Crystal record: Ca2MgHf9N3 (P-3m1)

Ca2MgHf9N3 was derived from MgTi3N (Pm-3m) by replacing Ti by Hf, then replacing 66.7% of the Mg by Ca in an ordered pattern.

How was it computed?
r2SCAN: meta-GGA DFT (VASP), gave the structure
PBEsol: plane-wave DFT (VASP), relaxed for itself
SevenNet-0: machine-learned potential, relaxed for itself

Computing times, on virtual CPUs of a shared Intel Xeon server
Method | k-points | One run
r2SCAN (VASP) | 6×6×4 | not given
r2SCAN (GPAW) | 6×6×4 | 11 min on 8 CPUs
PBEsol (VASP) | 6×6×4 | not given
rMS-RPBEl (VASP) | 6×6×4 | not given
SevenNet-0 | n/a | under 1 s on 1 CPU
One run is the wall time to compute the 15-atom cell from scratch, at fixed geometry with those k-points, plus any analysis of its bands, orbitals and charges, which differs between methods.

The density of states is a broadened average over interpolated bands, and can be 20% or more from the value at the Fermi level itself.

Where are the atoms?
data_Ca2MgHf9N3
_symmetry_space_group_name_H-M 'P-3m1'
_symmetry_Int_Tables_number 164
_cell_length_a 6.416
_cell_length_b 6.416
_cell_length_c 7.865
_cell_angle_alpha 90
_cell_angle_beta 90
_cell_angle_gamma 120
loop_
_atom_site_label
_atom_site_fract_x
_atom_site_fract_y
_atom_site_fract_z
N1 0 0 0.5
N2 0.3333 0.6667 0.1638
Ca1 0.6667 0.3333 0.3404
Mg1 0 0 0
Hf1 0.164 0.328 0.3275
Hf2 0 0.5 0

What does the calculation predict?
Property | Method and value
Formation energy (eV/atom) | r2SCAN gives −0.482, PBEsol gives −0.534, SevenNet-0 gives −0.684
Volume per atom (Å³) | r2SCAN gives 18.69, PBEsol gives 18.23, SevenNet-0 gives 19.17
Bulk modulus (GPa) | SevenNet-0 gives 155
Density of states within 0.4 eV of E_F (states/eV per atom) | r2SCAN gives 0.67, PBEsol gives 0.68

It has no band gap in r2SCAN, and the states at the Fermi level are mainly Hf d.

What is known of its stability?
At 0 K, SevenNet-0 finds no imaginary vibration in a supercell of 60 atoms. Its r2SCAN energy of mixing from MgHf3N and CaHf3N in the Pm-3m structure is +15 meV/atom.